Ge4HfSnO8 (P2/m)

The starting structure is that of Cd2SnO4 (Pbam), with Cd replaced by Ge and half of the Sn replaced by Hf in one ordered arrangement.

Method
PBEsol: plane-wave DFT (VASP), gave the structure
MACE-MPA-0: machine-learned potential, relaxed for itself
r2SCAN: meta-GGA DFT (VASP), at the PBEsol geometry

Computing times, on virtual CPUs of a shared server
Method | k-points | One run
PBEsol (VASP) | 5×11×4 | 3.6 min on 4 CPUs
r2SCAN (VASP) | 5×11×4 | 3.9 min on 6 CPUs
MACE-MPA-0 | n/a | under 1 s on 1 CPU
One run is the wall time to compute the 14-atom cell from scratch, at fixed geometry with those k-points, plus any analysis of its bands, orbitals and charges, which differs between methods.

In PBEsol, the valence edge lies off the points of symmetry and was only roughly located, which at times puts the hole mass 10% or more off.

Structure
data_Ge4HfSnO8
_symmetry_space_group_name_H-M 'P2/m'
_symmetry_Int_Tables_number 10
_cell_length_a 7.036
_cell_length_b 3.128
_cell_length_c 9.065
_cell_angle_alpha 90
_cell_angle_beta 90.09
_cell_angle_gamma 90
loop_
_atom_site_label
_atom_site_fract_x
_atom_site_fract_y
_atom_site_fract_z
O1 0.149 0 0.1994
O2 0.6426 0 0.2974
O3 0.3378 0.5 0.4193
O4 0.8404 0.5 0.0847
Ge1 0.0823 0.5 0.3276
Ge2 0.5818 0.5 0.1696
Sn1 0 0 0
Hf1 0.5 0 0.5

Stability
At 0 K, MACE-MPA-0 finds no imaginary vibration in a supercell of 56 atoms.

Properties
Property | Method and value
Band gap (eV) | PBEsol gives 1.45, r2SCAN gives 1.82
Formation energy (eV/atom) | PBEsol gives −1.784
Volume per atom (Å³) | PBEsol gives 14.25, MACE-MPA-0 gives 15.60
Bulk modulus (GPa) | MACE-MPA-0 gives 57
Harmonic-mean electron mass (m_e) | PBEsol gives 0.586
Harmonic-mean hole mass (m_e) | PBEsol gives 1.23

In PBEsol the gap is indirect; the valence edge is mainly Ge s and O p; the conduction edge is mainly Ge p, O p, Sn s and O s.